Crystal record: LaAgGa2 (R-3m)

This crystal was modelled from LaAuGa2 (R-3m) by replacing Au by Ag.

Method
We optimised the atoms and lattice with plane-wave r2SCAN in our DFT code, keeping the symmetry. For comparison we relaxed it with the hybrid HSE06 (our DFT code).

Computing times, on virtual CPUs of a shared AMD EPYC server
Method | k-points | One run
r2SCAN (our DFT code) | 10×10×10 | 41 s on 1 CPU
LAK (VASP) | 10×10×10 | not given
HSE06 (our DFT code) | 8×8×8 | 56 s on 4 CPUs
HSE03 (our DFT code) | 8×8×8 | 38 s on 4 CPUs
One run is the wall time to compute the 4-atom cell from scratch, at fixed geometry with those k-points, plus any analysis of its bands, orbitals and charges, which differs between methods.

The plasma energy is the unscreened one, from the bands' slopes on the Fermi surface, which was sampled on a fine grid of its own, and not on the k-mesh. It is not the plasmon's energy, which is shifted by transitions between bands. Among metals that have been measured, Drude fits to optical data mostly come within 10% of such values for simple and noble metals. They are up to about 40% lower for transition metals and their compounds, and lower still for strongly correlated ones. The mean over directions is a root mean square. The resistivity is only the part that phonons cause in a perfect, ordered crystal, by the Boltzmann equation with harmonic phonons and no thermal expansion. In tests, half of 74 compounds measured 1.1 to 2 times r2SCAN's value, or 1.2 to 2.1 times PBEsol's, in part from their defects. A quarter measured more, carbides often several times as much, and a few about a third less than was computed. The mean over directions is the inverse of the mean conductivity, and is near a polycrystal's value. HSE06 tends to make a metal's bands too wide and its moments too large, so a GGA is often nearer to measurement.

Structure
The crystal is trigonal (R-3m). Its primitive cell in fractional coordinates:
a, b, c = 4.4, 4.4, 5.949 Å; α, β, γ = 90°, 111.71°, 120°
Ga 0.4276 0.2138 0.6413
Ga 0.5724 0.7862 0.3587
La 0 0 0
Ag 0 0.5 0.5

Properties
Property | r2SCAN | HSE06
Formation energy (eV/atom) | −0.516 | −0.523
Volume per atom (Å³) | 22.55 | 22.79
Resistivity from phonons at 300 K (mean over directions), in μΩ cm | 27.1 | n/a
Drude plasma energy (mean over directions), in eV | 4.37 | n/a

It has no band gap in r2SCAN, and the states at the Fermi level are mainly Ga p and La d. It has none in HSE06 or HSE03 either. VdW-DF2 in the program VASP disagrees on the volume per atom, giving 25.11 Å³.

Stability
At 0 K, r2SCAN finds no imaginary vibration in a supercell of 256 atoms.